Relaxed structures: Ca5Se4Te

In Ca5Se4Te, every Ca atom was replaced by Mg or Ba. Each began in the structure of Ca5Se4Te, and the atoms and the lattice relaxed within its symmetry.

Ca5Se4Te (I4/m), relaxed in PBEsol (GPAW):
{"group": "I4/m", "cell": {"a": 9.427, "c": 5.981}, "sites": [["Ca", "2a", 0, 0, 0], ["Ca", "8h", 0.1047, 0.6896, 0.5], ["Se", "8h", 0.1028, 0.6992, 0], ["Te", "2b", 0, 0, 0.5]]}

Ca5Se4Te (I4/m), relaxed in LDA (SIESTA):
{"group": "I4/m", "cell": {"a": 9.3, "c": 5.899}, "sites": [["Ca", "2a", 0, 0, 0], ["Ca", "8h", 0.1045, 0.6894, 0.5], ["Se", "8h", 0.1032, 0.6995, 0], ["Te", "2b", 0, 0, 0.5]]}

Mg5Se4Te (I4/m), relaxed in PBEsol (GPAW):
{"group": "I4/m", "cell": {"a": 8.761, "c": 5.559}, "sites": [["Mg", "2a", 0, 0, 0], ["Mg", "8h", 0.1057, 0.6862, 0.5], ["Se", "8h", 0.1029, 0.6983, 0], ["Te", "2b", 0, 0, 0.5]]}

Mg5Se4Te (I4/m), relaxed in r2SCAN (VASP):
{"group": "I4/m", "cell": {"a": 8.795, "c": 5.583}, "sites": [["Mg", "2a", 0, 0, 0], ["Mg", "8h", 0.1062, 0.6863, 0.5], ["Se", "8h", 0.1021, 0.6979, 0], ["Te", "2b", 0, 0, 0.5]]}

Mg5Se4Te (I4/m), relaxed in LDA (SIESTA):
{"group": "I4/m", "cell": {"a": 8.729, "c": 5.538}, "sites": [["Mg", "2a", 0, 0, 0], ["Mg", "8h", 0.1058, 0.6866, 0.5], ["Se", "8h", 0.1028, 0.6982, 0], ["Te", "2b", 0, 0, 0.5]]}

Ba5Se4Te (I4/m), relaxed in PBEsol (GPAW):
{"group": "I4/m", "cell": {"a": 10.506, "c": 6.662}, "sites": [["Ba", "2a", 0, 0, 0], ["Ba", "8h", 0.1048, 0.6912, 0.5], ["Se", "8h", 0.1028, 0.6994, 0], ["Te", "2b", 0, 0, 0.5]]}

Ba5Se4Te (I4/m), relaxed in LDA (SIESTA):
{"group": "I4/m", "cell": {"a": 10.37, "c": 6.573}, "sites": [["Ba", "2a", 0, 0, 0], ["Ba", "8h", 0.1047, 0.6912, 0.5], ["Se", "8h", 0.1031, 0.6995, 0], ["Te", "2b", 0, 0, 0.5]]}
